Relaxed structures: BaSrCa4P2Bi2

The Sr and Ba atoms of BaSrCa4P2Bi2 were arranged in different patterns on the sites that they share. All patterns used one cell of 20 atoms with 4 of these sites, and the atoms and the lattice relaxed.

BaSrCa4P2Bi2 (I4mm), relaxed in PBEsol (GPAW):
{"group": "I4mm", "cell": {"a": 7.543, "c": 12.477}, "sites": [["Ba", "2a", 0, 0, 0.5047], ["Bi", "4b", 0, 0.5, 0.062], ["Ca", "8c", 0.2488, 0.2488, 0.7281], ["P", "2a", 0, 0, 0.262], ["P", "2a", 0, 0, 0.7763], ["Sr", "2a", 0, 0, 0.0089]]}

BaSrCa4P2Bi2 (P4mm), P4mm order with 100% unlike pairs, relaxed in HSE06 (VASP):
{"group": "P4mm", "cell": {"a": 7.567, "c": 6.482}, "sites": [["Ba", "1b", 0.5, 0.5, 0.9962], ["Bi", "2c", 0, 0.5, 0.12], ["Ca", "4d", 0.2496, 0.2496, 0.4361], ["P", "1a", 0, 0, 0.5404], ["P", "1b", 0.5, 0.5, 0.5276], ["Sr", "1a", 0, 0, 0.9979]]}

BaSrCa4P2Bi2 (P4mm), P4mm order with 100% unlike pairs, relaxed in PBEsol (GPAW):
{"group": "P4mm", "cell": {"a": 7.533, "c": 6.289}, "sites": [["Ba", "1b", 0.5, 0.5, 0.9979], ["Bi", "2c", 0, 0.5, 0.1134], ["Ca", "4d", 0.2496, 0.2496, 0.4415], ["P", "1a", 0, 0, 0.5333], ["P", "1b", 0.5, 0.5, 0.5211], ["Sr", "1a", 0, 0, 0.0013]]}

BaSrCa4P2Bi2 (P4mm), P4mm order with 100% unlike pairs, relaxed in r2SCAN (VASP):
{"group": "P4mm", "cell": {"a": 7.567, "c": 6.5}, "sites": [["Ba", "1b", 0.5, 0.5, 0.9957], ["Bi", "2c", 0, 0.5, 0.1226], ["Ca", "4d", 0.2495, 0.2495, 0.435], ["P", "1a", 0, 0, 0.5408], ["P", "1b", 0.5, 0.5, 0.5276], ["Sr", "1a", 0, 0, 0.9971]]}

BaSrCa4P2Bi2 (P4mm), P4mm order with 0% unlike pairs, relaxed in HSE06 (VASP):
{"group": "P4mm", "cell": {"a": 5.367, "c": 12.815}, "sites": [["Ba", "1a", 0, 0, 0.4993], ["Bi", "1b", 0.5, 0.5, 0.4324], ["Bi", "1b", 0.5, 0.5, 0.9503], ["Ca", "2c", 0, 0.5, 0.2714], ["Ca", "2c", 0, 0.5, 0.7903], ["P", "1a", 0, 0, 0.2275], ["P", "1a", 0, 0, 0.7424], ["Sr", "1a", 0, 0, 0.0015]]}

BaSrCa4P2Bi2 (P4mm), P4mm order with 0% unlike pairs, relaxed in PBEsol (GPAW):
{"group": "P4mm", "cell": {"a": 5.338, "c": 12.449}, "sites": [["Ba", "1a", 0, 0, 0.4981], ["Bi", "1b", 0.5, 0.5, 0.4348], ["Bi", "1b", 0.5, 0.5, 0.9552], ["Ca", "2c", 0, 0.5, 0.2676], ["Ca", "2c", 0, 0.5, 0.7884], ["P", "1a", 0, 0, 0.2303], ["P", "1a", 0, 0, 0.7457], ["Sr", "1a", 0, 0, 0.0008]]}

BaSrCa4P2Bi2 (P4mm), P4mm order with 0% unlike pairs, relaxed in r2SCAN (VASP):
{"group": "P4mm", "cell": {"a": 5.369, "c": 12.839}, "sites": [["Ba", "1a", 0, 0, 0.4997], ["Bi", "1b", 0.5, 0.5, 0.4315], ["Bi", "1b", 0.5, 0.5, 0.9488], ["Ca", "2c", 0, 0.5, 0.2721], ["Ca", "2c", 0, 0.5, 0.7906], ["P", "1a", 0, 0, 0.2273], ["P", "1a", 0, 0, 0.7426], ["Sr", "1a", 0, 0, 0.0015]]}
